Relaxed structures: MoPd9Ag2

In MoPd9Ag2, one Ag atom in 4 was replaced by Mg, Cd or In. All runs used one cell of 24 atoms, in which the atoms and the lattice relaxed.

MoPd9Ag2 (P4/mmm), relaxed in OFR2 (VASP):
{"group": "P4/mmm", "cell": {"a": 3.91, "c": 11.745}, "sites": [["Ag", "2g", 0, 0, 0.3326], ["Mo", "1a", 0, 0, 0], ["Pd", "1c", 0.5, 0.5, 0], ["Pd", "2e", 0, 0.5, 0.5], ["Pd", "2h", 0.5, 0.5, 0.3286], ["Pd", "4i", 0, 0.5, 0.1582]]}

MoPd9Ag2 (P4/mmm), relaxed in r2SCAN+SOC (our DFT code):
{"group": "P4/mmm", "cell": {"a": 3.932, "c": 11.85}, "sites": [["Ag", "2g", 0, 0, 0.3324], ["Mo", "1a", 0, 0, 0], ["Pd", "1c", 0.5, 0.5, 0], ["Pd", "2e", 0, 0.5, 0.5], ["Pd", "2h", 0.5, 0.5, 0.328], ["Pd", "4i", 0, 0.5, 0.1574]]}

Mg substituting for Ag in MoPd9Ag2 (P4/mmm), 1 in 4, relaxed in r2SCAN (our DFT code):
{"group": "I4mm", "cell": {"a": 5.552, "c": 23.709}, "sites": [["Ag", "2a", 0, 0, 0.1662], ["Ag", "2a", 0, 0, 0.3339], ["Ag", "2a", 0, 0, 0.6665], ["Mg", "2a", 0, 0, 0.8321], ["Mo", "2a", 0, 0, 0.5012], ["Mo", "2a", 0, 0, 0.9992], ["Pd", "4b", 0, 0.5, 0.1643], ["Pd", "4b", 0, 0.5, 0.3362], ["Pd", "4b", 0, 0.5, 0.4996], ["Pd", "8c", 0.2491, 0.2491, 0.9209], ["Pd", "8c", 0.2492, 0.2492, 0.7507], ["Pd", "8c", 0.2497, 0.2497, 0.0786]]}

Mg substituting for Ag in MoPd9Ag2 (P4/mmm), 1 in 4, relaxed in PBEsol (our DFT code):
{"group": "I4mm", "cell": {"a": 5.512, "c": 23.48}, "sites": [["Ag", "2a", 0, 0, 0.1661], ["Ag", "2a", 0, 0, 0.3338], ["Ag", "2a", 0, 0, 0.6666], ["Mg", "2a", 0, 0, 0.8322], ["Mo", "2a", 0, 0, 0.5011], ["Mo", "2a", 0, 0, 0.9994], ["Pd", "4b", 0, 0.5, 0.1647], ["Pd", "4b", 0, 0.5, 0.3357], ["Pd", "4b", 0, 0.5, 0.4998], ["Pd", "8c", 0.2494, 0.2494, 0.9205], ["Pd", "8c", 0.2497, 0.2497, 0.7504], ["Pd", "8c", 0.2498, 0.2498, 0.0792]]}

Mg substituting for Ag in MoPd9Ag2 (P4/mmm), 1 in 4, relaxed in OFR2 (VASP):
{"group": "I4mm", "cell": {"a": 5.52, "c": 23.511}, "sites": [["Ag", "2a", 0, 0, 0.1663], ["Ag", "2a", 0, 0, 0.3338], ["Ag", "2a", 0, 0, 0.6666], ["Mg", "2a", 0, 0, 0.8321], ["Mo", "2a", 0, 0, 0.5011], ["Mo", "2a", 0, 0, 0.9994], ["Pd", "4b", 0, 0.5, 0.1646], ["Pd", "4b", 0, 0.5, 0.3358], ["Pd", "4b", 0, 0.5, 0.4997], ["Pd", "8c", 0.2492, 0.2492, 0.9205], ["Pd", "8c", 0.2494, 0.2494, 0.7506], ["Pd", "8c", 0.2497, 0.2497, 0.0791]]}

Mg substituting for Ag in MoPd9Ag2 (P4/mmm), 1 in 4, relaxed in r2SCAN+SOC (our DFT code):
{"group": "I4mm", "cell": {"a": 5.552, "c": 23.709}, "sites": [["Ag", "2a", 0, 0, 0.1662], ["Ag", "2a", 0, 0, 0.3339], ["Ag", "2a", 0, 0, 0.6666], ["Mg", "2a", 0, 0, 0.8321], ["Mo", "2a", 0, 0, 0.5012], ["Mo", "2a", 0, 0, 0.9992], ["Pd", "4b", 0, 0.5, 0.1643], ["Pd", "4b", 0, 0.5, 0.3361], ["Pd", "4b", 0, 0.5, 0.4996], ["Pd", "8c", 0.2492, 0.2492, 0.9208], ["Pd", "8c", 0.2492, 0.2492, 0.7507], ["Pd", "8c", 0.2497, 0.2497, 0.0786]]}

Mg substituting for Ag in MoPd9Ag2 (P4/mmm), 1 in 4, relaxed in HSE06 (our DFT code):
{"group": "I4mm", "cell": {"a": 5.529, "c": 23.968}, "sites": [["Ag", "2a", 0, 0, 0.1658], ["Ag", "2a", 0, 0, 0.3344], ["Ag", "2a", 0, 0, 0.666], ["Mg", "2a", 0, 0, 0.8322], ["Mo", "2a", 0, 0, 0.5017], ["Mo", "2a", 0, 0, 0.9988], ["Pd", "4b", 0, 0.5, 0.1631], ["Pd", "4b", 0, 0.5, 0.3374], ["Pd", "4b", 0, 0.5, 0.4996], ["Pd", "8c", 0.2491, 0.2491, 0.7508], ["Pd", "8c", 0.2492, 0.2492, 0.9222], ["Pd", "8c", 0.2497, 0.2497, 0.0772]]}

Cd substituting for Ag in MoPd9Ag2 (P4/mmm), 1 in 4, relaxed in r2SCAN (our DFT code):
{"group": "I4mm", "cell": {"a": 5.562, "c": 23.794}, "sites": [["Ag", "2a", 0, 0, 0.1657], ["Ag", "2a", 0, 0, 0.3339], ["Ag", "2a", 0, 0, 0.6661], ["Cd", "2a", 0, 0, 0.833], ["Mo", "2a", 0, 0, 0.0002], ["Mo", "2a", 0, 0, 0.5007], ["Pd", "4b", 0, 0.5, 0.0003], ["Pd", "4b", 0, 0.5, 0.1636], ["Pd", "4b", 0, 0.5, 0.3363], ["Pd", "8c", 0.2494, 0.2494, 0.2496], ["Pd", "8c", 0.2498, 0.2498, 0.0786], ["Pd", "8c", 0.25, 0.25, 0.9219]]}

Cd substituting for Ag in MoPd9Ag2 (P4/mmm), 1 in 4, relaxed in PBEsol (our DFT code):
{"group": "I4mm", "cell": {"a": 5.521, "c": 23.546}, "sites": [["Ag", "2a", 0, 0, 0.1657], ["Ag", "2a", 0, 0, 0.3338], ["Ag", "2a", 0, 0, 0.6662], ["Cd", "2a", 0, 0, 0.8329], ["Mo", "2a", 0, 0, 0.0002], ["Mo", "2a", 0, 0, 0.5006], ["Pd", "4b", 0, 0.5, 0.0003], ["Pd", "4b", 0, 0.5, 0.1642], ["Pd", "4b", 0, 0.5, 0.3357], ["Pd", "8c", 0.2491, 0.2491, 0.2495], ["Pd", "8c", 0.2499, 0.2499, 0.0792], ["Pd", "8c", 0.2499, 0.2499, 0.4214]]}

Cd substituting for Ag in MoPd9Ag2 (P4/mmm), 1 in 4, relaxed in OFR2 (VASP):
{"group": "I4mm", "cell": {"a": 5.531, "c": 23.597}, "sites": [["Ag", "2a", 0, 0, 0.1657], ["Ag", "2a", 0, 0, 0.3338], ["Ag", "2a", 0, 0, 0.6662], ["Cd", "2a", 0, 0, 0.833], ["Mo", "2a", 0, 0, 0.0002], ["Mo", "2a", 0, 0, 0.5007], ["Pd", "4b", 0, 0.5, 0.0003], ["Pd", "4b", 0, 0.5, 0.164], ["Pd", "4b", 0, 0.5, 0.3359], ["Pd", "8c", 0.249, 0.249, 0.2494], ["Pd", "8c", 0.2498, 0.2498, 0.4216], ["Pd", "8c", 0.2498, 0.2498, 0.079]]}

Cd substituting for Ag in MoPd9Ag2 (P4/mmm), 1 in 4, relaxed in r2SCAN+SOC (our DFT code):
{"group": "I4mm", "cell": {"a": 5.562, "c": 23.792}, "sites": [["Ag", "2a", 0, 0, 0.1657], ["Ag", "2a", 0, 0, 0.3339], ["Ag", "2a", 0, 0, 0.6661], ["Cd", "2a", 0, 0, 0.833], ["Mo", "2a", 0, 0, 0.0002], ["Mo", "2a", 0, 0, 0.5007], ["Pd", "4b", 0, 0.5, 0.0003], ["Pd", "4b", 0, 0.5, 0.1637], ["Pd", "4b", 0, 0.5, 0.3362], ["Pd", "8c", 0.2494, 0.2494, 0.2496], ["Pd", "8c", 0.2498, 0.2498, 0.0786], ["Pd", "8c", 0.25, 0.25, 0.9218]]}

Cd substituting for Ag in MoPd9Ag2 (P4/mmm), 1 in 4, relaxed in HSE06 (our DFT code):
{"group": "I4mm", "cell": {"a": 5.54, "c": 24.046}, "sites": [["Ag", "2a", 0, 0, 0.1653], ["Ag", "2a", 0, 0, 0.3344], ["Ag", "2a", 0, 0, 0.6655], ["Cd", "2a", 0, 0, 0.8335], ["Mo", "2a", 0, 0, 0.5009], ["Mo", "2a", 0, 0, 0], ["Pd", "4b", 0, 0.5, 0.0002], ["Pd", "4b", 0, 0.5, 0.1625], ["Pd", "4b", 0, 0.5, 0.3376], ["Pd", "8c", 0.2497, 0.2497, 0.2496], ["Pd", "8c", 0.2498, 0.2498, 0.0772], ["Pd", "8c", 0.2499, 0.2499, 0.9232]]}

In substituting for Ag in MoPd9Ag2 (P4/mmm), 1 in 4, relaxed in r2SCAN (our DFT code):
{"group": "I4mm", "cell": {"a": 5.557, "c": 23.876}, "sites": [["Ag", "2a", 0, 0, 0.1656], ["Ag", "2a", 0, 0, 0.3342], ["Ag", "2a", 0, 0, 0.6659], ["In", "2a", 0, 0, 0.8314], ["Mo", "2a", 0, 0, 0.0011], ["Mo", "2a", 0, 0, 0.5006], ["Pd", "4b", 0, 0.5, 0.0002], ["Pd", "4b", 0, 0.5, 0.1636], ["Pd", "4b", 0, 0.5, 0.3365], ["Pd", "8c", 0.249, 0.249, 0.922], ["Pd", "8c", 0.2494, 0.2494, 0.2496], ["Pd", "8c", 0.2497, 0.2497, 0.0785]]}

In substituting for Ag in MoPd9Ag2 (P4/mmm), 1 in 4, relaxed in PBEsol (our DFT code):
{"group": "I4mm", "cell": {"a": 5.52, "c": 23.608}, "sites": [["Ag", "2a", 0, 0, 0.1655], ["Ag", "2a", 0, 0, 0.3341], ["Ag", "2a", 0, 0, 0.6659], ["In", "2a", 0, 0, 0.8316], ["Mo", "2a", 0, 0, 0.0011], ["Mo", "2a", 0, 0, 0.5007], ["Pd", "4b", 0, 0.5, 0.0003], ["Pd", "4b", 0, 0.5, 0.1642], ["Pd", "4b", 0, 0.5, 0.336], ["Pd", "8c", 0.2491, 0.2491, 0.2494], ["Pd", "8c", 0.2493, 0.2493, 0.9216], ["Pd", "8c", 0.2498, 0.2498, 0.0791]]}

In substituting for Ag in MoPd9Ag2 (P4/mmm), 1 in 4, relaxed in OFR2 (VASP):
{"group": "I4mm", "cell": {"a": 5.528, "c": 23.662}, "sites": [["Ag", "2a", 0, 0, 0.1655], ["Ag", "2a", 0, 0, 0.3341], ["Ag", "2a", 0, 0, 0.666], ["In", "2a", 0, 0, 0.8315], ["Mo", "2a", 0, 0, 0.0011], ["Mo", "2a", 0, 0, 0.5006], ["Pd", "4b", 0, 0.5, 0.0003], ["Pd", "4b", 0, 0.5, 0.164], ["Pd", "4b", 0, 0.5, 0.3361], ["Pd", "8c", 0.2491, 0.2491, 0.2494], ["Pd", "8c", 0.2492, 0.2492, 0.9216], ["Pd", "8c", 0.2497, 0.2497, 0.079]]}

In substituting for Ag in MoPd9Ag2 (P4/mmm), 1 in 4, relaxed in r2SCAN+SOC (our DFT code):
{"group": "I4mm", "cell": {"a": 5.558, "c": 23.871}, "sites": [["Ag", "2a", 0, 0, 0.1656], ["Ag", "2a", 0, 0, 0.3342], ["Ag", "2a", 0, 0, 0.6659], ["In", "2a", 0, 0, 0.8315], ["Mo", "2a", 0, 0, 0.001], ["Mo", "2a", 0, 0, 0.5006], ["Pd", "4b", 0, 0.5, 0.0002], ["Pd", "4b", 0, 0.5, 0.1637], ["Pd", "4b", 0, 0.5, 0.3365], ["Pd", "8c", 0.2491, 0.2491, 0.9219], ["Pd", "8c", 0.2494, 0.2494, 0.2496], ["Pd", "8c", 0.2497, 0.2497, 0.0786]]}

In substituting for Ag in MoPd9Ag2 (P4/mmm), 1 in 4, relaxed in HSE06 (our DFT code):
{"group": "I4mm", "cell": {"a": 5.54, "c": 24.062}, "sites": [["Ag", "2a", 0, 0, 0.1653], ["Ag", "2a", 0, 0, 0.3346], ["Ag", "2a", 0, 0, 0.6656], ["In", "2a", 0, 0, 0.8315], ["Mo", "2a", 0, 0, 0.0009], ["Mo", "2a", 0, 0, 0.5009], ["Pd", "4b", 0, 0.5, 0.0001], ["Pd", "4b", 0, 0.5, 0.1626], ["Pd", "4b", 0, 0.5, 0.3377], ["Pd", "8c", 0.2489, 0.2489, 0.923], ["Pd", "8c", 0.2495, 0.2495, 0.0772], ["Pd", "8c", 0.2498, 0.2498, 0.2498]]}
